Relaxed structures: TiTaAl2

In TiTaAl2, every Ti atom was replaced by Nb, Hf or W. Each began in the structure of TiTaAl2, and the atoms and the lattice relaxed within its symmetry.

TiTaAl2 (Cmmm), relaxed in BEEF-vdW (VASP):
{"group": "Cmmm", "cell": {"a": 5.652, "b": 8.218, "c": 2.836}, "sites": [["Al", "4e", 0.25, 0.25, 0], ["Ta", "2c", 0, 0.5, 0.5], ["Ti", "2d", 0, 0, 0.5]]}

TiTaAl2 (Cmmm), relaxed in SCAN (VASP):
{"group": "Cmmm", "cell": {"a": 5.603, "b": 8.167, "c": 2.814}, "sites": [["Al", "4e", 0.25, 0.25, 0], ["Ta", "2c", 0, 0.5, 0.5], ["Ti", "2d", 0, 0, 0.5]]}

TiTaAl2 (Cmmm), relaxed in HSE06 (our DFT code):
{"group": "Cmmm", "cell": {"a": 5.643, "b": 8.198, "c": 2.814}, "sites": [["Al", "4e", 0.25, 0.25, 0], ["Ta", "2c", 0, 0.5, 0.5], ["Ti", "2d", 0, 0, 0.5]]}

NbTaAl2 (Cmmm), relaxed in BEEF-vdW (VASP):
{"group": "Cmmm", "cell": {"a": 5.674, "b": 8.37, "c": 2.836}, "sites": [["Al", "4e", 0.25, 0.25, 0], ["Nb", "2d", 0, 0, 0.5], ["Ta", "2c", 0, 0.5, 0.5]]}

NbTaAl2 (Cmmm), relaxed in SCAN (VASP):
{"group": "Cmmm", "cell": {"a": 5.633, "b": 8.329, "c": 2.815}, "sites": [["Al", "4e", 0.25, 0.25, 0], ["Nb", "2d", 0, 0, 0.5], ["Ta", "2c", 0, 0.5, 0.5]]}

NbTaAl2 (Cmmm), relaxed in HSE06 (our DFT code):
{"group": "Cmmm", "cell": {"a": 5.636, "b": 8.342, "c": 2.817}, "sites": [["Al", "4e", 0.25, 0.25, 0], ["Nb", "2d", 0, 0, 0.5], ["Ta", "2c", 0, 0.5, 0.5]]}

HfTaAl2 (Cmmm), relaxed in BEEF-vdW (VASP):
{"group": "Cmmm", "cell": {"a": 5.841, "b": 8.311, "c": 2.923}, "sites": [["Al", "4e", 0.25, 0.25, 0], ["Hf", "2d", 0, 0, 0.5], ["Ta", "2c", 0, 0.5, 0.5]]}

HfTaAl2 (Cmmm), relaxed in SCAN (VASP):
{"group": "Cmmm", "cell": {"a": 5.765, "b": 8.277, "c": 2.883}, "sites": [["Al", "4e", 0.25, 0.25, 0], ["Hf", "2d", 0, 0, 0.5], ["Ta", "2c", 0, 0.5, 0.5]]}

HfTaAl2 (Cmmm), relaxed in HSE06 (our DFT code):
{"group": "Cmmm", "cell": {"a": 5.83, "b": 8.313, "c": 2.9}, "sites": [["Al", "4e", 0.25, 0.25, 0], ["Hf", "2d", 0, 0, 0.5], ["Ta", "2c", 0, 0.5, 0.5]]}

WTaAl2 (Cmmm), unstable to distortion according to a learned potential, relaxed in BEEF-vdW (VASP):
{"group": "Cmmm", "cell": {"a": 5.565, "b": 8.344, "c": 2.783}, "sites": [["Al", "4e", 0.25, 0.25, 0], ["Ta", "2c", 0, 0.5, 0.5], ["W", "2d", 0, 0, 0.5]]}

WTaAl2 (Cmmm), unstable to distortion according to a learned potential, relaxed in SCAN (VASP):
{"group": "Cmmm", "cell": {"a": 5.481, "b": 8.314, "c": 2.737}, "sites": [["Al", "4e", 0.25, 0.25, 0], ["Ta", "2c", 0, 0.5, 0.5], ["W", "2d", 0, 0, 0.5]]}

WTaAl2 (Cmmm), unstable to distortion according to a learned potential, relaxed in HSE06 (our DFT code):
{"group": "Cmmm", "cell": {"a": 5.51, "b": 8.33, "c": 2.764}, "sites": [["Al", "4e", 0.25, 0.25, 0], ["Ta", "2c", 0, 0.5, 0.5], ["W", "2d", 0, 0, 0.5]]}

HfTaAl2 (Cmmm), held on the lattice of TiTaAl2, relaxed in r2SCAN (our DFT code):
{"group": "Cmmm", "cell": {"a": 5.626, "b": 8.195, "c": 2.824}, "sites": [["Al", "4e", 0.25, 0.25, 0], ["Hf", "2d", 0, 0, 0.5], ["Ta", "2c", 0, 0.5, 0.5]]}

HfTaAl2 (Cmmm), held on the lattice of TiTaAl2, relaxed in PBEsol (our DFT code):
{"group": "Cmmm", "cell": {"a": 5.595, "b": 8.164, "c": 2.809}, "sites": [["Al", "4e", 0.25, 0.25, 0], ["Hf", "2d", 0, 0, 0.5], ["Ta", "2c", 0, 0.5, 0.5]]}

HfTaAl2 (Cmmm), held on the lattice of TiTaAl2, relaxed in BEEF-vdW (VASP):
{"group": "Cmmm", "cell": {"a": 5.652, "b": 8.218, "c": 2.836}, "sites": [["Al", "4e", 0.25, 0.25, 0], ["Hf", "2d", 0, 0, 0.5], ["Ta", "2c", 0, 0.5, 0.5]]}

HfTaAl2 (Cmmm), held on the lattice of TiTaAl2, relaxed in SCAN (VASP):
{"group": "Cmmm", "cell": {"a": 5.603, "b": 8.167, "c": 2.814}, "sites": [["Al", "4e", 0.25, 0.25, 0], ["Hf", "2d", 0, 0, 0.5], ["Ta", "2c", 0, 0.5, 0.5]]}

HfTaAl2 (Cmmm), held on the lattice of TiTaAl2, relaxed in HSE06 (our DFT code):
{"group": "Cmmm", "cell": {"a": 5.645, "b": 8.194, "c": 2.815}, "sites": [["Al", "4e", 0.25, 0.25, 0], ["Hf", "2d", 0, 0, 0.5], ["Ta", "2c", 0, 0.5, 0.5]]}
